Relaxed structures: In4GaP2As3

In In4GaP2As3, every P atom was replaced by N or Sb. Each began in the structure of In4GaP2As3, and the atoms and the lattice relaxed within its symmetry.

In4GaP2As3 (R3m), relaxed in PBE (VASP):
{"group": "R3m", "cell": {"a": 4.249, "c": 52.111}, "sites": [["As", "3a", 0, 0, 0.4004], ["As", "3a", 0, 0, 0.5983], ["As", "3a", 0, 0, 0.8037], ["Ga", "3a", 0, 0, 0.1518], ["In", "3a", 0, 0, 0.3492], ["In", "3a", 0, 0, 0.5471], ["In", "3a", 0, 0, 0.7523], ["In", "3a", 0, 0, 0.9502], ["P", "3a", 0, 0, 0.1976], ["P", "3a", 0, 0, 0.9997]]}

In4GaN2As3 (R3m), relaxed in PBE (VASP):
{"group": "R3m", "cell": {"a": 3.969, "c": 49.712}, "sites": [["As", "3a", 0, 0, 0.3968], ["As", "3a", 0, 0, 0.5969], ["As", "3a", 0, 0, 0.8071], ["Ga", "3a", 0, 0, 0.1587], ["In", "3a", 0, 0, 0.3428], ["In", "3a", 0, 0, 0.5432], ["In", "3a", 0, 0, 0.7539], ["In", "3a", 0, 0, 0.9542], ["N", "3a", 0, 0, 0.1982], ["N", "3a", 0, 0, 0.9982]]}

In4GaSb2As3 (R3m), relaxed in PBE (VASP):
{"group": "R3m", "cell": {"a": 4.447, "c": 54.625}, "sites": [["As", "3a", 0, 0, 0.4027], ["As", "3a", 0, 0, 0.5988], ["As", "3a", 0, 0, 0.8011], ["Ga", "3a", 0, 0, 0.147], ["In", "3a", 0, 0, 0.354], ["In", "3a", 0, 0, 0.5499], ["In", "3a", 0, 0, 0.7519], ["In", "3a", 0, 0, 0.9479], ["Sb", "3a", 0, 0, 0.0003], ["Sb", "3a", 0, 0, 0.1964]]}
